Tetragonal Fe2Al from first principles

The starting structure is a calculated one from the Alexandria database (agm002134733).

How was it computed?
Our DFT code relaxed the cell in r2SCAN, with our DFT code's soft PAW datasets, plane waves to 500 eV, Gaussian smearing of 0.1 eV. That geometry also served for the hybrid HSE06 (our DFT code). A copy was also relaxed with PBEsol (our DFT code).

Computing times, on virtual CPUs of a shared Intel Xeon server
Method | k-points | One run
r2SCAN (our DFT code) | 14×14×14 | 94 s on 1 CPU
r2SCAN (VASP) | 14×14×14 | not given
PBEsol (our DFT code) | 14×14×14 | 70 s on 1 CPU
rMS-RPBEl (VASP) | 14×14×14 | not given
r2SCAN+rVV10 (our DFT code) | 14×14×14 | 70 s on 2 CPUs
HSE06 (our DFT code) | 13×13×13 | 30 s on 12 CPUs
PBEsol+DMFT (w2dynamics) | 12×12×12 | not given
One run is the wall time to compute the 3-atom cell from scratch, at fixed geometry with those k-points, plus any analysis of its bands, orbitals and charges, which differs between methods. DMFT's k-points and times are for primitive cells, which can have fewer atoms, and one run covers its bands and all the iterations of its loop.

r2SCAN tends to overstate a metal's moments. HSE06 tends to make a metal's bands too wide and its moments too large, so a GGA is often nearer to measurement. The density of states is a broadened average over interpolated bands, and can be 20% or more from the value at the Fermi level itself. Bulk Fe2Al was computed with parallel spins. At its relaxed geometry under PBEsol, one antiparallel start ends about 40 meV per magnetic atom higher, and no other order was tried. That test may not hold for r2SCAN, which finds much larger moments.

Where are the atoms?
The crystal is tetragonal (I4/mmm). Its primitive cell in extended XYZ format, in Å:
3
Lattice="0 -3.0222 0 -3.0222 0 0 1.5111 -1.5111 -4.0754" pbc="T T T"
Al 0 0 0
Fe -1.511 -1.511 -1.423
Fe 0 -3.022 -2.652

What does the calculation predict?
Property | r2SCAN | HSE06 | PBEsol
Formation energy (eV/atom) | −0.202 | n/a | −0.230
Spin moment per atom (μB) | 1.64 | 1.79 | 1.17
Volume per atom (Å³) | 12.41 | n/a | 11.59
Bulk modulus (GPa) | n/a | n/a | 140
Density of states at E_F (states/eV per atom) | 0.42 | 0.24 | 0.98
Shear modulus (GPa) | n/a | n/a | 77

It has no band gap in r2SCAN, and the states at the Fermi level are mainly Fe d. It has none in HSE06 either. Dynamical mean-field theory (PBEsol+DMFT in w2dynamics; U = 6.6 eV and J = 0.82 eV on Fe d) describes the paramagnet at 600 K. Such results depend on U and J. The paramagnet is a metal whose quasiparticles are damped, so its mass enhancement is rough. It has a mass enhancement of 3.7 and unscreened d moments of up to 1.4 μB.

What is known of its stability?
At 0 K, PBEsol finds no imaginary vibration at the zone centre.